Relaxed structures: La2Se3

In La2Se3, one Se atom in 24 (4-fold site) was replaced by As or Te. All runs used one cell of 40 atoms, in which the atoms and the lattice relaxed.

La2Se3 (P21/m), relaxed in r2SCAN+rVV10:
{"group": "P2_1/m", "cell": {"a": 8.345, "b": 4.263, "c": 8.512, "beta": 93.17}, "sites": [["La", "2e", 0.1879, 0.75, 0.1427], ["La", "2e", 0.2641, 0.75, 0.617], ["Se", "2e", 0.1171, 0.25, 0.3776], ["Se", "2e", 0.1786, 0.25, 0.8911], ["Se", "2e", 0.4853, 0.75, 0.3278]]}

As substituting for Se (4-fold site) in La2Se3 (P21/m), 1 in 24, spin-polarized, relaxed in HSE06:
40
Lattice="7.8763 0 8.5297 -8.3402 8.5518 0.0027 -8.3402 -8.5518 0.0027" pbc="T T T"
Se -9.905 -5.345 0.92
Se -9.871 -1.094 0.925
Se -1.531 -1.044 0.922
Se -9.964 3.207 0.948
La -6.841 -5.345 1.199
La -6.833 -1.089 1.229
La -6.833 7.503 1.229
La -6.873 3.207 1.26
As -4.262 -5.345 2.608
Se -12.782 -1.093 2.813
Se -4.442 -1.045 2.811
Se -4.462 3.207 2.818
Se -7.532 -3.232 3.233
Se -7.526 1.055 3.228
Se 0.808 1.094 3.231
Se -7.526 5.359 3.228
La -2.343 -3.178 3.269
La -10.683 1.04 3.272
La -2.393 1.075 3.288
La -2.393 5.338 3.288
La -6.514 -5.345 5.313
Se -1.232 -5.345 5.325
Se -9.596 -1.087 5.339
La -6.405 -1.084 5.258
Se -1.256 -1.051 5.336
La 1.935 -1.054 5.255
La -6.416 3.207 5.278
Se -1.299 3.207 5.344
Se -4.373 -3.287 5.655
Se -4.362 1.059 5.748
Se 3.967 1.149 5.652
Se -4.362 5.355 5.748
La -1.977 -7.471 7.299
La -1.977 -3.218 7.299
La -1.977 1.056 7.336
La -1.977 5.358 7.336
Se 1.061 -3.197 7.598
Se -7.279 1.059 7.601
Se 1.072 1.08 7.633
Se 1.072 5.334 7.633

As substituting for Se (4-fold site) in La2Se3 (P21/m), 1 in 24, spin-polarized, relaxed in PBEsol:
40
Lattice="7.7927 0 8.4473 -8.2176 8.4572 -0.0288 -8.2176 -8.4572 -0.0288" pbc="T T T"
Se -9.745 -5.286 0.895
Se -9.718 -1.087 0.899
Se -1.501 -1.027 0.928
Se -9.861 3.171 0.938
La -6.707 -5.286 1.141
La -6.704 -1.077 1.176
La -6.768 3.171 1.208
La -6.704 7.42 1.176
As -4.163 -5.286 2.565
Se -12.573 -1.086 2.749
Se -4.355 -1.029 2.777
Se -4.382 3.171 2.764
Se -7.378 -3.198 3.159
La -2.265 -3.131 3.217
La -10.482 1.017 3.188
Se -7.381 1.041 3.159
La -2.311 1.069 3.226
Se 0.84 1.084 3.188
Se -7.381 5.302 3.159
La -2.311 5.274 3.226
La -6.415 -5.286 5.211
Se -1.224 -5.286 5.247
Se -9.455 -1.079 5.236
La -6.322 -1.075 5.178
La 1.896 -1.039 5.207
La -6.333 3.171 5.188
Se -1.238 -1.035 5.264
Se -1.282 3.171 5.272
Se -4.294 -3.255 5.545
Se -4.286 1.051 5.636
Se 3.924 1.141 5.574
Se -4.286 5.292 5.636
La -1.938 -7.389 7.206
La -1.938 -3.182 7.206
La -1.948 1.045 7.248
La -1.948 5.298 7.248
Se -7.144 1.045 7.446
Se 1.073 -3.16 7.475
Se 1.08 1.067 7.515
Se 1.08 5.276 7.515

As substituting for Se (4-fold site) in La2Se3 (P21/m), 1 in 24, spin-polarized, relaxed in r2SCAN:
40
Lattice="7.8919 0 8.5503 -8.3647 8.5747 0.0101 -8.3647 -8.5747 0.0101" pbc="T T T"
Se -9.935 -5.359 0.923
Se -9.899 -1.096 0.93
Se -1.535 -1.048 0.92
Se -9.99 3.216 0.954
La -6.865 -5.359 1.21
La -6.856 -1.091 1.243
La -6.856 7.522 1.243
La -6.894 3.216 1.274
As -4.271 -5.359 2.594
Se -12.821 -1.102 2.833
Se -4.456 -1.042 2.823
Se -4.475 3.216 2.831
Se -7.549 1.058 3.248
Se 0.818 1.098 3.243
Se -7.549 5.373 3.248
Se -7.547 -3.242 3.253
La -2.356 -3.187 3.278
La -10.721 1.043 3.288
La -2.4 1.079 3.296
La -2.4 5.352 3.296
La -6.532 -5.359 5.339
Se -1.25 -5.359 5.342
La -6.431 -1.085 5.287
La 1.934 -1.059 5.276
La -6.444 3.216 5.307
Se -9.636 -1.09 5.362
Se -1.271 -1.053 5.352
Se -1.307 3.216 5.36
Se -4.394 -3.291 5.682
Se 3.971 1.148 5.671
Se -4.383 1.064 5.775
Se -4.383 5.367 5.775
La -1.988 -7.493 7.322
La -1.988 -3.226 7.322
La -1.987 1.059 7.358
La -1.987 5.372 7.358
Se 1.054 -3.204 7.629
Se -7.311 1.06 7.639
Se 1.069 1.083 7.665
Se 1.069 5.348 7.665

As substituting for Se (4-fold site) in La2Se3 (P21/m), 1 in 24, spin-polarized, relaxed in r2SCAN+rVV10:
40
Lattice="7.867 0 8.5081 -8.3273 8.5335 -0.0001 -8.3273 -8.5335 -0.0001" pbc="T T T"
Se -9.892 -5.333 0.919
Se -9.854 -1.092 0.926
Se -1.526 -1.041 0.926
Se -9.946 3.2 0.952
La -6.825 -5.333 1.184
La -6.812 -1.086 1.219
La -6.852 3.2 1.25
La -6.812 7.486 1.219
As -4.249 -5.333 2.572
Se -12.757 -1.096 2.801
Se -4.43 -1.037 2.801
Se -4.45 3.2 2.808
Se -7.507 -3.226 3.222
Se -7.507 1.052 3.219
Se 0.821 1.093 3.222
Se -7.507 5.348 3.219
La -2.332 -3.17 3.254
La -10.659 1.036 3.254
La -2.375 1.075 3.271
La -2.375 5.325 3.271
La -6.502 -5.333 5.295
Se -1.243 -5.333 5.307
Se -9.588 -1.085 5.319
La -6.406 -1.08 5.252
La 1.921 -1.054 5.252
Se -1.261 -1.048 5.319
La -6.418 3.2 5.269
Se -1.298 3.2 5.328
Se -4.368 -3.276 5.639
Se 3.959 1.143 5.639
Se -4.358 1.059 5.737
Se -4.358 5.341 5.737
La -1.983 -7.457 7.282
La -1.983 -3.21 7.282
La -1.98 1.055 7.321
La -1.98 5.346 7.321
Se 1.056 -3.189 7.569
Se -7.271 1.055 7.569
Se 1.076 1.076 7.607
Se 1.076 5.324 7.607

Te substituting for Se (4-fold site) in La2Se3 (P21/m), 1 in 24, relaxed in HSE06:
40
Lattice="7.9649 0 8.53 -8.4168 8.55 -0.0131 -8.4168 -8.55 -0.0131" pbc="T T T"
Se -10.123 -5.344 0.875
Se -9.932 -1.077 0.917
Se -1.516 -1.061 0.93
Se -9.843 3.206 0.924
La -7.138 -5.344 1.163
La -6.88 -1.093 1.208
La -6.844 3.206 1.211
La -6.88 7.506 1.208
Te -4.476 -5.344 2.608
Se -12.883 -1.066 2.771
Se -4.466 -1.071 2.785
Se -4.492 3.206 2.871
Se -7.649 -3.2 3.205
La -10.711 1.013 3.249
Se -7.554 1.058 3.21
Se 0.768 1.063 3.218
Se -7.554 5.355 3.21
La -2.294 -3.151 3.263
La -2.438 1.064 3.3
La -2.438 5.349 3.3
La -6.51 -5.344 5.238
La -6.444 -1.072 5.235
La 1.973 -1.066 5.248
Se -1.25 -5.344 5.294
Se -9.666 -1.086 5.301
Se -1.249 -1.052 5.315
La -6.455 3.206 5.281
Se -1.276 3.206 5.314
Se -4.389 -3.23 5.664
Se 4.028 1.093 5.677
Se -4.382 1.052 5.784
Se -4.382 5.36 5.784
La -2.015 -7.493 7.272
La -2.015 -3.195 7.272
La -1.941 1.076 7.322
La -1.941 5.336 7.322
Se 1.035 -3.208 7.573
Se -7.382 1.07 7.56
Se 1.115 1.06 7.597
Se 1.115 5.352 7.597

Te substituting for Se (4-fold site) in La2Se3 (P21/m), 1 in 24, relaxed in PBEsol:
40
Lattice="7.8811 0 8.4433 -8.3051 8.4483 -0.0347 -8.3051 -8.4483 -0.0347" pbc="T T T"
Se -10.002 -5.28 0.859
Se -9.793 -1.071 0.901
Se -1.488 -1.041 0.935
Se -9.707 3.168 0.914
La -7.038 -5.28 1.122
La -6.764 -1.082 1.166
La -6.726 3.168 1.171
La -6.764 7.419 1.166
Te -4.404 -5.28 2.57
Se -12.693 -1.047 2.72
Se -4.388 -1.065 2.755
Se -4.416 3.168 2.845
Se -7.518 -3.161 3.149
La -2.223 -3.117 3.205
La -10.528 1.005 3.17
Se -7.42 1.046 3.15
La -2.369 1.05 3.242
Se 0.787 1.049 3.183
Se -7.42 5.29 3.15
La -2.369 5.287 3.242
La -6.445 -5.28 5.168
Se -1.239 -5.28 5.222
Se -9.539 -1.074 5.211
La -6.374 -1.06 5.163
La 1.931 -1.052 5.197
Se -1.234 -1.038 5.245
La -6.385 3.168 5.208
Se -1.269 3.168 5.245
Se -4.325 -3.2 5.552
Se 3.98 1.088 5.587
Se -4.318 1.038 5.689
Se -4.318 5.298 5.689
La -1.992 -7.403 7.183
La -1.992 -3.157 7.183
La -1.914 1.063 7.236
La -1.914 5.274 7.236
Se -7.268 1.056 7.423
Se 1.037 -3.168 7.457
Se 1.12 1.047 7.485
Se 1.12 5.289 7.485

Te substituting for Se (4-fold site) in La2Se3 (P21/m), 1 in 24, relaxed in r2SCAN:
40
Lattice="7.9844 0 8.5457 -8.4477 8.5717 -0.0036 -8.4477 -8.5717 -0.0036" pbc="T T T"
Se -10.165 -5.357 0.881
Se -9.968 -1.079 0.924
Se -1.52 -1.064 0.928
Se -9.868 3.214 0.93
La -7.174 -5.357 1.178
La -6.908 -1.096 1.223
La -6.867 3.214 1.227
La -6.908 7.525 1.223
Te -4.492 -5.357 2.599
Se -12.931 -1.073 2.792
Se -4.483 -1.07 2.796
Se -4.509 3.214 2.89
Se -7.674 -3.208 3.227
Se -7.58 1.06 3.233
Se 0.774 1.065 3.23
Se -7.58 5.369 3.233
La -2.304 -3.158 3.267
La -10.752 1.016 3.263
La -2.45 1.067 3.308
La -2.45 5.362 3.308
La -6.537 -5.357 5.263
Se -1.269 -5.357 5.306
Se -9.716 -1.088 5.324
La -6.475 -1.074 5.265
Se -1.268 -1.055 5.327
La 1.973 -1.069 5.268
La -6.487 3.214 5.312
Se -1.291 3.214 5.328
Se -4.415 -3.239 5.686
Se 4.033 1.096 5.69
Se -4.408 1.054 5.814
Se -4.408 5.375 5.814
La -2.031 -7.513 7.291
La -2.031 -3.202 7.291
La -1.952 1.079 7.341
La -1.952 5.35 7.341
Se 1.024 -3.216 7.601
Se -7.423 1.073 7.598
Se 1.111 1.062 7.625
Se 1.111 5.366 7.625

Te substituting for Se (4-fold site) in La2Se3 (P21/m), 1 in 24, relaxed in r2SCAN+rVV10:
40
Lattice="7.9602 0 8.5041 -8.4109 8.5285 -0.0139 -8.4109 -8.5285 -0.0139" pbc="T T T"
Se -10.133 -5.33 0.875
Se -9.921 -1.076 0.92
Se -1.51 -1.056 0.934
Se -9.812 3.198 0.931
La -7.145 -5.33 1.153
La -6.864 -1.091 1.199
La -6.814 3.198 1.204
La -6.864 7.487 1.199
Te -4.469 -5.33 2.558
Se -12.868 -1.066 2.758
Se -4.457 -1.066 2.772
Se -4.483 3.198 2.879
Se -7.636 -3.191 3.197
La -2.28 -3.147 3.241
La -10.691 1.015 3.227
Se -7.538 1.056 3.203
Se 0.775 1.059 3.211
Se -7.538 5.341 3.203
La -2.425 1.06 3.285
La -2.425 5.337 3.285
La -6.512 -5.33 5.221
La -6.451 -1.068 5.228
La 1.96 -1.065 5.242
Se -1.26 -5.33 5.274
Se -9.667 -1.083 5.282
Se -1.256 -1.049 5.296
La -6.463 3.198 5.279
Se -1.281 3.198 5.297
Se -4.39 -3.227 5.636
Se 4.021 1.095 5.65
Se -4.384 1.046 5.783
Se -4.384 5.35 5.783
La -2.029 -7.476 7.252
La -2.029 -3.185 7.252
La -1.943 1.074 7.306
La -1.943 5.322 7.306
Se 1.024 -3.199 7.542
Se -7.387 1.067 7.529
Se 1.119 1.057 7.568
Se 1.119 5.34 7.568
